Relaxed structures: SnO2

Hydrostatic pressure was applied to SnO2. The atoms and the lattice relaxed at each pressure.

SnO2 (P42/mnm), relaxed in vdW-DF-cx (SIESTA):
{"group": "P4_2/mnm", "cell": {"a": 4.819, "c": 3.281}, "sites": [["O", "4f", 0.1928, 0.8072, 0.5], ["Sn", "2a", 0, 0, 0]]}

SnO2 (P42/mnm), at 1.5 GPa, relaxed in vdW-DF-cx (SIESTA):
{"group": "P4_2/mnm", "cell": {"a": 4.802, "c": 3.276}, "sites": [["O", "4f", 0.1929, 0.8071, 0.5], ["Sn", "2a", 0, 0, 0]]}

SnO2 (P42/mnm), at 3 GPa, relaxed in vdW-DF-cx (SIESTA):
{"group": "P4_2/mnm", "cell": {"a": 4.786, "c": 3.272}, "sites": [["O", "4f", 0.193, 0.807, 0.5], ["Sn", "2a", 0, 0, 0]]}

SnO2 (P42/mnm), at 6 GPa, relaxed in vdW-DF-cx (SIESTA):
{"group": "P4_2/mnm", "cell": {"a": 4.752, "c": 3.264}, "sites": [["O", "4f", 0.1932, 0.8068, 0.5], ["Sn", "2a", 0, 0, 0]]}
